CoNi5Cu10 (Cmmm)

This crystal was built from Ni3Cu5 (Fmmm) by replacing 16.7% of the Ni by Co in an ordered pattern.

How was it computed?
VASP relaxed the cell in r2SCAN, with PBE PAW potentials (Co, Ni, Cu), a 500 eV cutoff, Gaussian smearing of 0.1 eV. A copy was also relaxed with PBEsol (VASP) and the machine-learned potential PET-OMat-S.

Computing times, on virtual CPUs of a shared AMD EPYC server
Method | k-points | One run
r2SCAN (VASP) | 7×6×6 | not given
PBEsol (VASP) | 7×6×6 | not given
PET-OMat-S | n/a | under 1 s on 1 CPU
PBEsol+DMFT (w2dynamics) | 8×6×6 | 20 min on 16 CPUs
One run is the wall time to compute the 16-atom cell from scratch, at fixed geometry with those k-points, plus any analysis of its bands, orbitals and charges, which differs between methods. DMFT's k-points and times are for primitive cells, which can have fewer atoms, and one run covers its bands and all the iterations of its loop.

r2SCAN tends to overstate a metal's moments. The spins were started parallel, and another order may lie lower.

Where are the atoms?
The crystal is orthorhombic (Cmmm). Its primitive cell in fractional coordinates:
a, b, c = 5.02, 6.122, 6.122 Å; α, β, γ = 109.07°, 90°, 90°
Co 0 0 0
Ni 0.5 0.5 0.5
Ni 0.5 0.2499 0.7501
Ni 0 0.7556 0.2444
Ni 0.5 0.7501 0.2499
Ni 0 0.2444 0.7556
Cu 0.5 0 0
Cu 0 0.5 0.5
Cu 0.7491 0.6207 0.8728
Cu 0.2509 0.1272 0.3793
Cu 0.2509 0.3793 0.1272
Cu 0.7491 0.8728 0.6207
Cu 0.7491 0.3793 0.1272
Cu 0.2509 0.8728 0.6207
Cu 0.2509 0.6207 0.8728
Cu 0.7491 0.1272 0.3793

What does the calculation predict?
Property | r2SCAN | PBEsol | PET-OMat-S
Formation energy (eV/atom) | 0.074 | 0.060 | 0.055
Spin moment per atom (μB) | 0.18 | 0.15 | n/a
Volume per atom (Å³) | 11.11 | 10.95 | 11.36
Bulk modulus (GPa) | n/a | n/a | 165

It has no band gap in r2SCAN, and the states at the Fermi level are mainly Ni d and Cu d. Dynamical mean-field theory (PBEsol+DMFT in w2dynamics; U = 7.3 eV and J = 0.88 eV on Co d; U = 8.5 eV and J = 0.93 eV on Ni d) describes the paramagnet at 600 K. Such results depend on U and J. The paramagnet is a metal whose quasiparticles are damped, so its mass enhancement is rough. It has a mass enhancement of 2.6 and unscreened d moments of up to 1.3 μB.

What is known of its stability?
At 0 K, PET-OMat-S finds no imaginary vibration in a supercell of 32 atoms. In r2SCAN it is unstable against its elements.